Relaxed structures: Pb8SSe3Te4

The amount of Bi in Pb8SSe3Te4 was varied, by putting it in place of one Te atom (site 2 of 2) in cells of 32 and 16 atoms. In each cell the atoms and the lattice relaxed.

Bi substituting for Te (site 2 of 2) in Pb8SSe3Te4 (C2/m), 12.5% Bi, relaxed in PBEsol:
32
Lattice="0 -8.7967 0 -5.0898 4.3984 -7.2107 10.2052 4.3984 -7.2236" pbc="T T T"
Pb 6.251 0 -12.662
Pb 6.275 4.398 -12.681
Pb 2.694 2.151 -12.56
Pb 2.694 6.646 -12.56
Te 7.657 -2.199 -10.827
S 3.802 0 -10.795
Te 7.657 2.199 -10.827
Se 3.857 4.398 -10.845
Pb 4.979 -2.151 -9.095
Pb 4.979 2.151 -9.095
Pb 1.454 0 -9.022
Pb 1.363 4.398 -8.949
Te -1.258 0 -7.253
Te 6.385 4.398 -7.271
Bi -1.272 -4.398 -7.155
Se 2.57 -2.19 -7.215
Se 10.19 -2.201 -7.23
Te 6.377 0 -7.169
Se 2.57 2.19 -7.215
Se 10.19 2.201 -7.23
Pb 3.736 -4.398 -5.47
Pb 0.13 -2.167 -5.361
Pb 3.671 0 -5.419
Pb 0.13 2.167 -5.361
Se 1.285 -4.398 -3.597
Te 5.103 -2.201 -3.616
S 1.279 0 -3.608
Te 5.103 2.201 -3.616
Pb 2.436 -6.667 -1.857
Pb 2.436 -2.13 -1.857
Pb -1.172 -4.398 -1.75
Pb -1.116 0 -1.806

Bi substituting for Te (site 2 of 2) in Pb8SSe3Te4 (C2/m), 25% Bi, relaxed in PBEsol:
16
Lattice="-2.5661 0 7.2119 7.6204 -4.4134 -0.0248 7.6204 4.4134 -0.0248" pbc="T T T"
Bi 3.802 0 0.047
Pb 8.79 0 1.72
Pb 5.204 -2.233 1.841
Pb 1.117 0 1.769
Pb 5.204 2.233 1.841
Te 10.148 -2.205 3.566
Se 6.36 0 3.579
S 13.93 0 3.576
Te 10.148 2.205 3.566
Pb 7.476 -2.285 5.315
Pb 7.476 2.285 5.315
Pb 11.564 0 5.362
Pb 3.87 0 5.463
Te 8.873 0 7.132
Se 5.054 -2.213 7.185
Se 5.054 2.213 7.185
